Relaxed structures from a DFT study of N on O's site in SiO2 (P3221)

They can include metastable forms and reference structures, such as a clean host or a free molecule. Learned potentials proposed many of the starting structures, and made any amorphous part.

A periodic cell (NO47Si24, charge -1), relaxed in r2SCAN:
72
Lattice="-4.9196 -8.521 0 -9.8392 0 0 0 0 -10.8317" pbc="T T T"
Si -3.645 -6.278 -10.808
Si -6.059 -1.985 -10.828
Si -1.165 -1.99 -10.801
O -7.036 -6.114 -10.267
O -12.008 -6.036 -10.192
O -4.604 -1.766 -10.177
O -9.543 -1.733 -10.169
O -9.536 -6.772 -9.694
O -4.636 -6.83 -9.682
O -7.082 -2.459 -9.675
O -2.166 -2.513 -9.649
Si -10.988 -6.529 -9.041
Si -6.099 -6.536 -8.969
Si -3.634 -2.312 -8.989
Si -8.53 -2.233 -9.012
O -6.656 -8.03 -8.521
O -11.503 -7.909 -8.381
O -4.159 -3.696 -8.39
O -9.062 -3.622 -8.399
O -10.906 -5.407 -7.881
O -3.573 -1.204 -7.81
O -8.455 -1.13 -7.832
N -6.147 -5.509 -7.721
Si -2.607 -0.021 -7.274
Si -12.451 -8.484 -7.203
Si -9.978 -4.261 -7.234
Si -5.161 -4.327 -7.232
O -8.461 -7.402 -6.607
O -13.374 -7.315 -6.597
O -10.917 -3.119 -6.59
O -5.961 -3.026 -6.617
O -9.058 -4.876 -6.063
O -1.662 -0.611 -6.087
O -4.128 -4.775 -6.01
O -6.613 -0.56 -6.013
Si -8.507 -6.268 -5.463
Si -3.632 -6.187 -5.436
Si -6.057 -1.964 -5.431
Si -1.154 -1.992 -5.437
O -12.001 -5.999 -4.781
O -9.536 -1.76 -4.78
O -7.092 -6.024 -4.742
O -4.62 -1.711 -4.739
O -9.535 -6.764 -4.303
O -4.61 -6.742 -4.262
O -7.064 -2.486 -4.265
O -2.155 -2.497 -4.269
Si -10.98 -6.509 -3.643
Si -6.066 -6.523 -3.609
Si -3.611 -2.268 -3.614
Si -8.519 -2.248 -3.621
O -11.494 -7.891 -2.983
O -6.575 -7.913 -2.96
O -4.136 -3.651 -2.967
O -9.041 -3.622 -2.958
O -10.9 -5.392 -2.47
O -8.451 -1.124 -2.46
O -6.004 -5.406 -2.439
O -3.517 -1.176 -2.429
Si -12.432 -8.5 -1.818
Si -9.975 -4.255 -1.798
Si -5.069 -4.264 -1.794
Si -2.609 -0.003 -1.803
O -13.367 -7.353 -1.189
O -8.507 -7.39 -1.21
O -5.999 -3.103 -1.167
O -10.905 -3.113 -1.139
O -6.576 -0.603 -0.655
O -9.041 -4.89 -0.645
O -4.143 -4.881 -0.626
O -1.687 -0.618 -0.631
Si -8.509 -6.285 -0.018

A periodic cell (NO47Si24, charge +1, atomic moments summing to 1.4 μB), relaxed in r2SCAN:
72
Lattice="-4.9196 -8.521 0 -9.8392 0 0 0 0 -10.8317" pbc="T T T"
O -12.009 -5.997 -10.18
O -7.109 -6.049 -10.226
O -9.508 -1.753 -10.198
O -4.61 -1.779 -10.218
O -9.553 -6.768 -9.673
O -4.608 -6.815 -9.71
O -2.129 -2.47 -9.674
O -7.054 -2.522 -9.648
Si -6.1 -6.678 -9.17
Si -3.591 -2.232 -9.063
Si -11.008 -6.521 -9.019
Si -8.524 -2.272 -9.025
O -11.537 -7.908 -8.393
O -6.597 -7.949 -8.365
O -9.048 -3.663 -8.393
O -4.085 -3.632 -8.38
N -5.897 -5.385 -7.961
O -3.574 -1.147 -7.865
O -10.931 -5.411 -7.848
O -8.461 -1.167 -7.843
Si -12.466 -8.518 -7.221
Si -9.993 -4.259 -7.22
Si -2.646 -0.021 -7.187
Si -4.96 -4.119 -7.135
O -13.418 -7.363 -6.604
O -8.471 -7.35 -6.602
O -10.93 -3.107 -6.591
O -5.978 -3.046 -6.562
O -9.046 -4.865 -6.054
O -4.134 -4.89 -6.018
O -6.612 -0.566 -6.027
O -1.71 -0.622 -6.029
Si -13.435 -6.296 -5.39
Si -8.533 -6.251 -5.409
Si -10.997 -2.008 -5.405
Si -6.074 -1.93 -5.367
O -11.97 -6.05 -4.785
O -7.044 -6.034 -4.818
O -9.535 -1.757 -4.779
O -4.603 -1.719 -4.75
O -9.51 -6.759 -4.232
O -4.603 -6.777 -4.232
O -7.072 -2.487 -4.237
O -2.158 -2.528 -4.248
Si -10.978 -6.537 -3.6
Si -6.076 -6.538 -3.616
Si -8.542 -2.261 -3.607
Si -3.608 -2.274 -3.592
O -11.498 -7.93 -2.975
O -6.618 -7.92 -2.991
O -9.063 -3.655 -2.987
O -4.165 -3.662 -2.99
O -10.942 -5.41 -2.441
O -6.03 -5.421 -2.449
O -3.525 -1.189 -2.4
O -8.48 -1.149 -2.436
Si -5.103 -4.262 -1.819
Si -10.011 -4.247 -1.821
Si -7.529 -0.008 -1.813
Si -2.613 -0.004 -1.805
O -13.374 -7.352 -1.204
O -8.492 -7.379 -1.191
O -10.928 -3.076 -1.194
O -6.037 -3.112 -1.183
O -9.09 -4.862 -0.638
O -4.179 -4.867 -0.627
O -6.62 -0.613 -0.62
O -1.658 -0.564 -0.617
Si -8.597 -6.264 -0.036
Si -13.433 -6.244 -0.042
Si -10.967 -1.97 -0.016
Si -6.085 -2.004 -0.008

A periodic cell (NO47Si24, atomic moments summing to 0.7 μB), relaxed in r2SCAN:
72
Lattice="-4.9196 -8.521 0 -9.8392 0 0 0 0 -10.8317" pbc="T T T"
O -7.071 -6.057 -10.214
O -12.009 -6.012 -10.185
O -9.513 -1.754 -10.191
O -4.604 -1.774 -10.214
O -9.544 -6.763 -9.675
O -4.622 -6.828 -9.71
O -7.058 -2.503 -9.657
O -2.141 -2.493 -9.669
Si -6.074 -6.579 -9.046
Si -11.002 -6.522 -9.028
Si -8.521 -2.263 -9.02
Si -3.608 -2.265 -9.039
O -6.566 -7.976 -8.394
O -11.526 -7.908 -8.392
O -9.058 -3.649 -8.397
O -4.127 -3.649 -8.392
O -10.925 -5.41 -7.858
O -3.561 -1.147 -7.872
N -6.135 -5.414 -7.813
O -8.451 -1.161 -7.839
Si -12.456 -8.51 -7.215
Si -9.991 -4.26 -7.226
Si -5.082 -4.227 -7.216
Si -2.618 -0.013 -7.223
O -13.411 -7.364 -6.601
O -8.47 -7.374 -6.604
O -10.93 -3.11 -6.592
O -5.944 -3.012 -6.596
O -9.058 -4.865 -6.054
O -4.174 -4.884 -6.045
O -6.603 -0.553 -6.022
O -1.709 -0.624 -6.034
Si -8.518 -6.253 -5.44
Si -3.623 -6.265 -5.415
Si -1.162 -2.007 -5.413
Si -6.055 -1.937 -5.399
O -11.995 -6.032 -4.789
O -7.056 -6.033 -4.795
O -9.539 -1.763 -4.779
O -4.604 -1.708 -4.734
O -9.517 -6.746 -4.263
O -7.065 -2.482 -4.26
O -4.606 -6.773 -4.237
O -2.156 -2.527 -4.248
Si -10.979 -6.522 -3.626
Si -6.075 -6.535 -3.615
Si -8.527 -2.257 -3.618
Si -3.608 -2.271 -3.591
O -11.482 -7.916 -2.983
O -6.609 -7.919 -2.981
O -4.158 -3.658 -2.979
O -9.044 -3.643 -2.977
O -10.924 -5.4 -2.459
O -8.461 -1.136 -2.454
O -6.023 -5.419 -2.445
O -3.519 -1.186 -2.397
Si -12.435 -8.514 -1.821
Si -9.989 -4.253 -1.815
Si -5.093 -4.266 -1.807
Si -2.605 -0.005 -1.796
O -8.478 -7.381 -1.179
O -13.354 -7.339 -1.214
O -10.913 -3.095 -1.175
O -6.027 -3.11 -1.181
O -9.062 -4.875 -0.642
O -4.172 -4.874 -0.625
O -6.606 -0.611 -0.634
O -1.657 -0.591 -0.624
Si -8.546 -6.265 -0.011
Si -3.62 -6.262 -0.014
Si -10.975 -1.985 0.001
Si -6.074 -1.999 -0.006

A periodic cell (NO107Si54, charge -1), relaxed in r2SCAN:
162
Lattice="7.3794 -4.2605 -10.8317 0 8.521 -10.8317 7.3794 4.2605 10.8317" pbc="T T T"
O 8.76 5.448 -17.423
O 5.706 3.648 -16.918
Si 6.223 2.275 -16.267
O 7.684 2.493 -15.617
O 7.689 6.039 -15.094
Si 6.231 6.262 -14.451
Si 11.131 6.254 -14.459
Si 8.675 1.991 -14.444
O 8.155 0.608 -13.799
O 5.72 4.871 -13.803
O 10.612 4.868 -13.813
O 8.74 3.11 -13.279
O 6.298 7.37 -13.27
O 11.2 7.361 -13.285
Si 7.218 -0.011 -12.629
Si 4.78 4.261 -12.642
Si 9.676 4.259 -12.644
O 6.286 1.148 -12.002
O 3.836 5.404 -12.002
O 8.742 5.41 -12.008
O 8.145 -0.632 -11.468
O 5.713 3.648 -11.474
O 10.606 3.644 -11.474
O 3.241 7.908 -11.485
O 8.16 7.912 -11.467
O 13.065 7.899 -11.49
Si 8.646 -2.027 -10.816
Si 6.231 2.261 -10.827
Si 11.126 2.26 -10.826
Si 3.764 6.528 -10.841
Si 8.685 6.524 -10.837
Si 13.596 6.53 -10.834
O 7.691 2.486 -10.187
O 10.146 6.748 -10.199
O 5.226 6.764 -10.201
O 7.667 -2.571 -9.677
O 5.22 1.783 -9.668
O 10.14 1.75 -9.658
O 2.764 6.035 -9.669
O 7.683 6.021 -9.67
O 12.597 6.007 -9.674
Si 6.203 -2.273 -8.971
Si 3.767 2.007 -9.022
Si 8.669 1.95 -9.004
Si 11.138 6.241 -9.023
Si 1.302 6.273 -9.026
Si 6.222 6.258 -9.033
O 13.022 9.017 -8.52
O 8.153 0.581 -8.377
O 10.609 4.846 -8.406
O 5.693 4.88 -8.39
O 3.245 9.13 -8.389
O 8.16 9.134 -8.4
O 3.827 3.126 -7.853
O 8.741 3.096 -7.856
O 1.365 7.385 -7.855
O 6.289 7.377 -7.869
O 11.182 7.325 -7.83
N 6.156 -1.242 -7.726
Si 12.148 8.509 -7.274
Si 7.143 -0.063 -7.229
Si 9.674 4.244 -7.233
Si 4.762 4.274 -7.213
Si 2.29 8.547 -7.218
Si 7.226 8.524 -7.232
O 6.334 1.23 -6.611
O 11.211 1.152 -6.59
O 3.818 5.429 -6.594
O 8.745 5.402 -6.594
O 13.668 5.403 -6.59
O 11.206 9.638 -6.602
O 6.289 9.669 -6.594
O 3.224 -0.62 -6.059
O 0.779 3.643 -6.06
O 10.614 3.648 -6.058
O 8.154 7.903 -6.064
O 8.181 -0.519 -6.01
O 5.691 3.693 -6.028
O 3.223 7.922 -6.048
Si 3.786 -2.007 -5.457
Si 8.668 -1.934 -5.44
Si 1.306 2.257 -5.421
Si 6.245 2.291 -5.429
Si 11.141 2.264 -5.42
Si 3.753 6.537 -5.42
Si 8.683 6.519 -5.427
O 10.144 -1.751 -4.788
O 2.768 2.499 -4.785
O 12.607 2.5 -4.788
O 7.691 2.551 -4.754
O 5.217 6.768 -4.781
O 10.139 6.753 -4.779
O 5.205 -1.757 -4.747
O 5.242 1.782 -4.256
O 2.76 6.022 -4.251
O 7.679 6.021 -4.261
O 12.604 6.03 -4.264
O 5.218 10.274 -4.262
O 10.144 10.266 -4.291
O 10.15 1.769 -4.246
Si 3.779 2 -3.624
Si 8.686 2.008 -3.609
Si 13.601 1.994 -3.617
Si 6.22 6.261 -3.619
Si 11.147 6.259 -3.616
Si 8.699 10.513 -3.636
O 3.253 0.616 -2.986
O 8.16 0.624 -2.969
O 13.069 0.609 -2.985
O 5.694 4.882 -2.973
O 10.629 4.876 -2.972
O 8.164 9.135 -2.985
O 3.828 3.117 -2.453
O 13.66 3.114 -2.456
O 6.292 7.379 -2.453
O 11.218 7.378 -2.451
O 8.765 11.63 -2.467
O 8.758 3.117 -2.433
Si 2.308 0.007 -1.823
Si 7.227 0.003 -1.808
Si 12.127 -0.004 -1.817
Si 4.756 4.264 -1.81
Si 9.703 4.256 -1.797
Si 7.227 8.529 -1.815
O 1.37 1.148 -1.192
O 6.286 1.149 -1.171
O 11.171 1.135 -1.202
O 3.822 5.412 -1.171
O 8.768 5.411 -1.164
O 6.293 9.671 -1.172
O 10.635 3.641 -0.638
O 5.694 3.651 -0.643
O 8.161 7.911 -0.649
Si 11.173 2.245 -0.013
Si 6.22 2.266 -0.004
Si 8.692 6.532 -0.003
O 12.644 2.424 0.567
O 2.748 2.484 0.629
O 7.681 2.5 0.632
O 5.215 6.759 0.636
O 10.145 6.783 0.644
O 7.681 11.018 0.634
O 10.147 1.752 1.146
O 5.216 1.764 1.158
O 7.681 6.027 1.154
Si 3.749 1.997 1.795
Si 8.695 1.995 1.788
Si 6.221 6.258 1.797
O 5.698 4.875 2.438
O 10.597 4.891 2.43
O 8.164 9.143 2.444
O 3.827 3.113 2.962
O 8.751 3.113 2.955
O 6.292 7.375 2.963
Si 4.757 4.26 3.602
Si 9.689 4.256 3.6
Si 7.227 8.522 3.605
O 8.746 5.402 4.244
O 5.694 3.646 4.77
Si 6.219 2.262 5.409
O 7.68 2.497 6.045
O 7.685 6.017 6.577

A periodic cell (NO107Si54, charge +1, atomic moments summing to 1.4 μB), relaxed in r2SCAN:
162
Lattice="7.3794 -4.2605 -10.8317 0 8.521 -10.8317 7.3794 4.2605 10.8317" pbc="T T T"
O 8.736 5.415 -17.428
O 5.683 3.638 -16.86
Si 6.227 2.249 -16.23
O 7.689 2.497 -15.601
O 7.695 6 -15.066
Si 8.691 1.993 -14.435
Si 6.227 6.247 -14.438
Si 11.17 6.233 -14.436
O 8.162 0.607 -13.798
O 5.689 4.871 -13.802
O 10.627 4.855 -13.808
O 8.75 3.107 -13.265
O 6.284 7.377 -13.289
O 11.219 7.354 -13.274
Si 7.215 0.002 -12.642
Si 4.753 4.259 -12.631
Si 9.687 4.258 -12.635
O 6.282 1.147 -11.999
O 3.824 5.414 -11.999
O 8.751 5.409 -12.005
O 8.137 -0.613 -11.452
O 5.689 3.647 -11.46
O 10.626 3.66 -11.463
O 3.237 7.913 -11.468
O 8.154 7.908 -11.477
O 13.074 7.922 -11.457
Si 6.223 2.265 -10.833
Si 3.766 6.528 -10.829
Si 8.682 6.525 -10.837
O 7.692 2.494 -10.203
O 5.229 6.763 -10.197
O 10.147 6.761 -10.199
O 7.701 -2.557 -9.708
O 5.242 1.748 -9.651
O 10.169 1.776 -9.67
O 2.769 6.026 -9.66
O 7.689 6.02 -9.666
O 12.608 6.028 -9.661
Si 6.208 -2.432 -9.169
Si 8.716 2.043 -9.051
Si 3.772 1.999 -9.021
Si 11.14 6.246 -9.035
Si 1.305 6.254 -9.026
Si 6.227 6.259 -9.028
O 8.214 0.64 -8.366
O 5.697 4.874 -8.393
O 10.62 4.864 -8.393
O 3.231 9.137 -8.393
O 8.155 9.129 -8.388
O 13.088 9.084 -8.362
N 6.405 -1.128 -7.965
O 8.75 3.124 -7.858
O 1.362 7.378 -7.861
O 6.285 7.37 -7.855
O 11.19 7.358 -7.855
O 3.839 3.108 -7.847
Si 4.756 4.279 -7.223
Si 9.69 4.272 -7.211
Si 2.304 8.517 -7.225
Si 7.219 8.518 -7.219
Si 12.115 8.482 -7.187
Si 7.34 0.138 -7.13
O 11.203 1.149 -6.58
O 6.313 1.199 -6.554
O 3.819 5.426 -6.592
O 8.753 5.418 -6.582
O 13.668 5.411 -6.58
O 6.286 9.673 -6.59
O 11.217 9.68 -6.601
O 3.26 -0.614 -6.06
O 8.167 -0.634 -6.016
O 0.779 3.65 -6.05
O 5.693 3.69 -6.038
O 10.619 3.653 -6.046
O 3.228 7.918 -6.045
O 8.157 7.914 -6.049
Si 3.767 -1.999 -5.412
Si 8.708 -2.04 -5.386
Si 1.31 2.268 -5.416
Si 6.224 2.333 -5.372
Si 11.149 2.269 -5.412
Si 3.764 6.531 -5.412
Si 8.686 6.532 -5.41
O 5.252 -1.778 -4.809
O 10.167 -1.785 -4.778
O 2.773 2.505 -4.779
O 7.699 2.53 -4.768
O 12.612 2.498 -4.778
O 5.228 6.765 -4.778
O 10.152 6.766 -4.778
O 5.231 1.784 -4.234
O 10.148 1.764 -4.244
O 2.771 6.02 -4.244
O 7.689 6.023 -4.245
O 12.608 6.01 -4.232
O 5.251 10.271 -4.241
O 10.159 10.278 -4.245
Si 3.76 2.006 -3.603
Si 8.692 2.005 -3.598
Si 13.61 1.991 -3.613
Si 6.225 6.26 -3.61
Si 11.143 6.256 -3.605
Si 8.688 10.509 -3.613
O 3.252 0.607 -2.983
O 8.154 0.616 -2.982
O 13.082 0.606 -2.974
O 5.698 4.871 -2.979
O 10.611 4.871 -2.973
O 8.162 9.128 -2.973
O 3.819 3.116 -2.431
O 8.743 3.112 -2.426
O 13.667 3.104 -2.438
O 6.289 7.372 -2.437
O 11.202 7.369 -2.435
O 8.754 11.628 -2.448
Si 2.318 -0.012 -1.82
Si 7.219 0.002 -1.81
Si 12.143 -0.009 -1.815
Si 4.765 4.265 -1.805
Si 9.671 4.275 -1.805
Si 7.225 8.52 -1.803
O 11.186 1.135 -1.194
O 1.383 1.156 -1.198
O 6.287 1.152 -1.173
O 3.835 5.419 -1.171
O 8.744 5.422 -1.165
O 6.29 9.677 -1.172
O 10.607 3.649 -0.637
O 5.696 3.652 -0.635
O 8.158 7.918 -0.627
Si 11.088 2.245 -0.036
Si 1.34 2.268 -0.041
Si 6.224 2.267 -0.003
Si 3.793 6.539 -0.009
Si 8.689 6.534 0.008
Si 6.226 10.784 -0.001
O 2.767 2.509 0.644
O 7.686 2.5 0.637
O 12.582 2.453 0.601
O 5.25 6.767 0.632
O 10.158 6.758 0.64
O 7.685 11.029 0.64
O 10.136 1.747 1.162
O 5.228 1.759 1.166
O 7.702 6.024 1.182
Si 3.774 1.997 1.811
Si 8.673 1.992 1.81
Si 6.236 6.258 1.81
O 5.701 4.874 2.445
O 10.642 4.865 2.45
O 8.158 9.133 2.444
O 3.826 3.118 2.973
O 8.757 3.109 2.975
O 6.288 7.372 2.979
Si 4.768 4.265 3.614
Si 9.686 4.261 3.611
Si 7.223 8.521 3.613
O 8.758 5.41 4.248
O 5.696 3.648 4.785
Si 6.234 2.263 5.413
O 7.701 2.495 6.044
O 7.694 6.02 6.585

A periodic cell (NO107Si54, atomic moments summing to 0.7 μB), relaxed in r2SCAN:
162
Lattice="7.3794 -4.2605 -10.8317 0 8.521 -10.8317 7.3794 4.2605 10.8317" pbc="T T T"
O 8.739 5.408 -17.423
O 5.688 3.642 -16.869
Si 6.225 2.259 -16.241
O 7.688 2.495 -15.606
O 7.694 6.006 -15.07
Si 8.686 1.993 -14.438
Si 6.228 6.248 -14.442
Si 11.144 6.253 -14.449
O 8.16 0.608 -13.8
O 5.699 4.868 -13.799
O 10.617 4.869 -13.81
O 8.747 3.11 -13.271
O 6.29 7.373 -13.281
O 11.204 7.371 -13.283
Si 7.222 -0.006 -12.634
Si 4.761 4.257 -12.633
Si 9.683 4.261 -12.638
O 6.29 1.145 -11.995
O 3.829 5.409 -11.999
O 8.748 5.412 -12.004
O 8.152 -0.622 -11.464
O 5.694 3.645 -11.463
O 10.619 3.653 -11.469
O 3.244 7.911 -11.479
O 8.157 7.911 -11.472
O 13.073 7.909 -11.474
Si 6.229 2.263 -10.828
Si 3.767 6.529 -10.834
Si 8.687 6.527 -10.835
O 7.694 2.498 -10.196
O 5.23 6.764 -10.199
O 10.15 6.758 -10.199
O 7.685 -2.555 -9.695
O 5.234 1.76 -9.656
O 10.154 1.764 -9.664
O 2.77 6.026 -9.665
O 7.689 6.024 -9.666
O 12.608 6.017 -9.67
Si 6.222 -2.324 -9.051
Si 3.771 2.004 -9.019
Si 8.692 1.999 -9.027
Si 11.147 6.25 -9.031
Si 1.305 6.256 -9.03
Si 6.226 6.259 -9.03
O 8.168 0.613 -8.388
O 5.695 4.878 -8.392
O 10.62 4.866 -8.394
O 3.236 9.134 -8.387
O 8.158 9.133 -8.39
O 13.107 9.065 -8.4
O 8.749 3.114 -7.859
O 1.364 7.369 -7.859
O 6.287 7.374 -7.86
O 11.201 7.358 -7.856
N 6.167 -1.156 -7.81
O 3.837 3.119 -7.849
Si 7.22 0.037 -7.207
Si 4.762 4.278 -7.216
Si 9.685 4.261 -7.222
Si 2.299 8.518 -7.224
Si 7.222 8.521 -7.222
Si 12.146 8.5 -7.223
O 6.333 1.235 -6.599
O 11.205 1.151 -6.584
O 3.818 5.427 -6.592
O 8.751 5.412 -6.586
O 13.669 5.408 -6.582
O 6.286 9.672 -6.59
O 11.215 9.66 -6.6
O 3.24 -0.615 -6.052
O 0.78 3.649 -6.052
O 10.617 3.65 -6.05
O 8.156 7.909 -6.053
O 8.129 -0.623 -6.042
O 5.695 3.701 -6.028
O 3.228 7.919 -6.044
Si 3.776 -2.003 -5.432
Si 8.678 -2.005 -5.414
Si 1.31 2.264 -5.418
Si 6.242 2.317 -5.41
Si 11.146 2.266 -5.414
Si 3.762 6.533 -5.414
Si 8.687 6.526 -5.416
O 5.235 -1.775 -4.783
O 10.144 -1.767 -4.788
O 2.774 2.501 -4.785
O 7.697 2.544 -4.755
O 12.611 2.498 -4.783
O 5.226 6.767 -4.779
O 10.149 6.757 -4.776
O 5.242 1.786 -4.255
O 5.227 10.282 -4.254
O 10.156 10.272 -4.262
O 10.15 1.765 -4.242
O 2.769 6.022 -4.245
O 7.687 6.022 -4.25
O 12.609 6.012 -4.24
Si 3.776 2.002 -3.617
Si 8.691 2.009 -3.599
Si 13.608 1.994 -3.614
Si 6.225 6.26 -3.612
Si 11.146 6.253 -3.607
Si 8.696 10.51 -3.624
O 3.259 0.61 -2.989
O 8.157 0.62 -2.977
O 13.077 0.61 -2.979
O 5.699 4.875 -2.975
O 10.621 4.87 -2.967
O 8.167 9.129 -2.98
O 8.764 11.629 -2.458
O 3.829 3.114 -2.445
O 8.755 3.112 -2.42
O 13.667 3.109 -2.445
O 6.293 7.375 -2.444
O 11.207 7.368 -2.438
Si 2.317 -0.001 -1.825
Si 7.222 0.003 -1.809
Si 12.14 -0.002 -1.813
Si 4.762 4.264 -1.807
Si 9.689 4.265 -1.794
Si 7.229 8.524 -1.809
O 11.198 1.146 -1.181
O 1.382 1.152 -1.198
O 6.288 1.153 -1.173
O 3.831 5.416 -1.171
O 8.756 5.418 -1.162
O 6.294 9.674 -1.176
O 10.624 3.649 -0.627
O 5.696 3.651 -0.638
O 8.163 7.916 -0.636
Si 1.305 2.247 -0.012
Si 6.224 2.267 -0.002
Si 11.143 2.255 -0.007
Si 3.771 6.53 -0.001
Si 8.692 6.535 0.005
Si 6.227 10.787 -0.005
O 2.761 2.493 0.635
O 7.687 2.5 0.637
O 12.616 2.469 0.614
O 5.234 6.763 0.634
O 10.156 6.768 0.641
O 7.69 11.02 0.631
O 5.225 1.762 1.165
O 10.146 1.755 1.162
O 7.694 6.027 1.171
Si 3.763 1.996 1.803
Si 8.686 1.995 1.804
Si 6.229 6.259 1.804
O 5.699 4.875 2.44
O 10.622 4.878 2.442
O 8.16 9.133 2.442
O 3.826 3.116 2.968
O 8.754 3.112 2.971
O 6.29 7.373 2.974
Si 4.761 4.264 3.607
Si 9.689 4.26 3.61
Si 7.225 8.521 3.611
O 8.754 5.41 4.244
O 5.694 3.649 4.777
Si 6.226 2.265 5.411
O 7.691 2.494 6.045
O 7.692 6.02 6.582

A periodic cell (NO47Si24, charge +1, net moment 2 μB), relaxed in HSE06:
72
Lattice="-4.9196 -8.521 0 -9.8392 0 0 0 0 -10.8317" pbc="T T T"
O -7.125 -6.053 -10.219
O -12.023 -5.996 -10.169
O -9.525 -1.754 -10.186
O -4.627 -1.78 -10.205
O -9.569 -6.769 -9.687
O -4.621 -6.811 -9.724
O -7.068 -2.522 -9.657
O -2.144 -2.468 -9.686
Si -6.106 -6.688 -9.189
Si -3.596 -2.223 -9.063
Si -11.012 -6.512 -9.02
Si -8.528 -2.263 -9.024
O -11.532 -7.892 -8.381
O -6.588 -7.935 -8.35
O -9.038 -3.649 -8.38
O -4.078 -3.616 -8.364
N -5.887 -5.37 -7.977
O -10.922 -5.398 -7.861
O -8.454 -1.151 -7.856
O -3.568 -1.132 -7.878
Si -12.458 -8.515 -7.22
Si -9.984 -4.258 -7.221
Si -2.638 -0.022 -7.187
Si -4.936 -4.105 -7.12
O -13.412 -7.374 -6.591
O -8.463 -7.362 -6.592
O -10.923 -3.12 -6.581
O -5.972 -3.06 -6.544
O -9.037 -4.878 -6.069
O -4.125 -4.901 -6.023
O -6.604 -0.578 -6.039
O -1.705 -0.638 -6.041
Si -13.439 -6.305 -5.386
Si -8.534 -6.257 -5.411
Si -11.001 -2.018 -5.405
Si -6.081 -1.935 -5.363
O -11.984 -6.053 -4.773
O -7.055 -6.032 -4.811
O -9.551 -1.757 -4.767
O -4.618 -1.723 -4.738
O -2.175 -2.53 -4.261
O -9.521 -6.755 -4.245
O -4.619 -6.776 -4.241
O -7.09 -2.486 -4.246
Si -10.98 -6.529 -3.6
Si -6.083 -6.528 -3.616
Si -8.55 -2.253 -3.605
Si -3.613 -2.267 -3.59
O -11.485 -7.917 -2.963
O -6.613 -7.905 -2.981
O -4.158 -3.651 -2.977
O -9.057 -3.643 -2.976
O -10.937 -5.397 -2.453
O -6.023 -5.409 -2.457
O -3.519 -1.177 -2.411
O -8.472 -1.135 -2.448
Si -5.095 -4.262 -1.818
Si -10.004 -4.247 -1.822
Si -7.517 -0.009 -1.814
Si -2.604 -0.005 -1.806
O -13.362 -7.364 -1.196
O -8.489 -7.396 -1.183
O -10.923 -3.091 -1.181
O -6.029 -3.126 -1.169
O -9.083 -4.878 -0.652
O -4.172 -4.88 -0.639
O -6.612 -0.626 -0.63
O -1.654 -0.578 -0.627
Si -13.435 -6.253 -0.045
Si -8.603 -6.276 -0.041
Si -10.973 -1.979 -0.017
Si -6.092 -2.012 -0.007

A periodic cell (NO47Si24, net moment 1 μB), relaxed in HSE06:
72
Lattice="-4.9196 -8.521 0 -9.8392 0 0 0 0 -10.8317" pbc="T T T"
O -7.09 -6.055 -10.209
O -12.025 -6.011 -10.175
O -9.53 -1.755 -10.179
O -4.62 -1.775 -10.201
O -9.561 -6.763 -9.691
O -4.636 -6.823 -9.717
O -7.074 -2.503 -9.67
O -2.157 -2.495 -9.682
Si -6.088 -6.58 -9.06
Si -11.006 -6.512 -9.03
Si -8.526 -2.255 -9.021
Si -3.612 -2.258 -9.039
O -6.561 -7.964 -8.384
O -11.52 -7.89 -8.379
O -9.049 -3.635 -8.385
O -4.119 -3.638 -8.384
O -10.917 -5.396 -7.871
O -8.442 -1.147 -7.851
O -3.555 -1.138 -7.881
N -6.113 -5.401 -7.825
Si -12.447 -8.508 -7.214
Si -9.98 -4.259 -7.226
Si -5.059 -4.213 -7.204
Si -2.609 -0.016 -7.225
O -13.403 -7.373 -6.587
O -8.457 -7.384 -6.595
O -10.92 -3.124 -6.58
O -5.942 -3.023 -6.582
O -9.048 -4.88 -6.068
O -4.16 -4.893 -6.05
O -6.596 -0.566 -6.031
O -1.7 -0.639 -6.048
Si -8.525 -6.263 -5.437
Si -3.624 -6.27 -5.411
Si -1.167 -2.016 -5.412
Si -6.061 -1.945 -5.397
O -12.006 -6.031 -4.775
O -7.073 -6.034 -4.783
O -9.555 -1.763 -4.766
O -4.622 -1.707 -4.722
O -9.535 -6.75 -4.276
O -7.083 -2.483 -4.272
O -2.173 -2.526 -4.259
O -4.621 -6.773 -4.249
Si -10.984 -6.515 -3.623
Si -6.08 -6.527 -3.614
Si -3.614 -2.263 -3.594
Si -8.533 -2.248 -3.617
O -11.476 -7.902 -2.969
O -6.6 -7.906 -2.969
O -9.036 -3.629 -2.963
O -4.149 -3.646 -2.968
O -10.917 -5.386 -2.471
O -6.014 -5.406 -2.457
O -8.454 -1.122 -2.466
O -3.513 -1.173 -2.413
Si -12.427 -8.514 -1.82
Si -9.979 -4.254 -1.815
Si -5.083 -4.266 -1.808
Si -2.596 -0.006 -1.797
O -13.352 -7.356 -1.196
O -8.475 -7.398 -1.171
O -10.905 -3.11 -1.163
O -6.019 -3.124 -1.168
O -9.055 -4.891 -0.657
O -4.161 -4.886 -0.638
O -6.599 -0.624 -0.646
O -1.65 -0.606 -0.637
Si -8.551 -6.276 -0.016
Si -3.625 -6.269 -0.013
Si -10.982 -1.994 0.001
Si -6.078 -2.006 -0.007
